Relaxed structures: Ge5Si9

In Ge5Si9, every Ge atom was replaced by C or Sn. Each began in the structure of Ge5Si9, and the atoms and the lattice relaxed within its symmetry.

Sn5Si9 (Imm2), held on the lattice of Ge5Si9, relaxed in PBEsol (VASP):
{"group": "Imm2", "cell": {"a": 3.902, "b": 3.904, "c": 38.5}, "sites": [["Si", "2a", 0, 0, 0.0942], ["Si", "2a", 0, 0, 0.4118], ["Si", "2a", 0, 0, 0.5334], ["Si", "2a", 0, 0, 0.6707], ["Si", "2a", 0, 0, 0.9726], ["Si", "2b", 0, 0.5, 0.064], ["Si", "2b", 0, 0.5, 0.2007], ["Si", "2b", 0, 0.5, 0.503], ["Si", "2b", 0, 0.5, 0.9421], ["Sn", "2a", 0, 0, 0.2387], ["Sn", "2a", 0, 0, 0.8285], ["Sn", "2b", 0, 0.5, 0.374], ["Sn", "2b", 0, 0.5, 0.6323], ["Sn", "2b", 0, 0.5, 0.7841]]}
